Relaxed structures: CaCo2O4

The crystal structure of CaCo2O4 was changed from Pnma to Fd-3m or Cmcm. The composition was held, and the atoms and the lattice relaxed within each structure's symmetry.

CaCo2O4 (Pnma), relaxed in LDA:
{"group": "Pnma", "cell": {"a": 8.567, "b": 2.872, "c": 10.061}, "sites": [["Ca", "4c", 0.238, 0.25, 0.6632], ["Co", "4c", 0.0566, 0.25, 0.8876], ["Co", "4c", 0.0863, 0.25, 0.4021], ["O", "4c", 0.0337, 0.75, 0.2878], ["O", "4c", 0.0798, 0.25, 0.0721], ["O", "4c", 0.1145, 0.75, 0.5224], ["O", "4c", 0.1971, 0.75, 0.8439]]}

CaCo2O4 (Fd-3m), relaxed in LDA:
{"group": "Fd-3m", "origin": 2, "cell": {"a": 8.29}, "sites": [["Ca", "8b", 0.125, 0.125, 0.625], ["Co", "16c", 0, 0, 0], ["O", "32e", 0.0224, 0.0224, 0.2276]]}

CaCo2O4 (Fd-3m), relaxed in r2SCAN:
{"group": "Fd-3m", "origin": 2, "cell": {"a": 8.416}, "sites": [["Ca", "8b", 0.125, 0.125, 0.625], ["Co", "16c", 0, 0, 0], ["O", "32e", 0.0217, 0.0217, 0.2283]]}

CaCo2O4 (Cmcm), relaxed in LDA:
{"group": "Cmcm", "cell": {"a": 2.897, "b": 9.328, "c": 9.345}, "sites": [["Ca", "4c", 0, 0.3905, 0.25], ["Co", "8f", 0, 0.14, 0.0694], ["O", "4b", 0, 0.5, 0], ["O", "4c", 0, 0.0629, 0.25], ["O", "8f", 0, 0.2377, 0.6044]]}
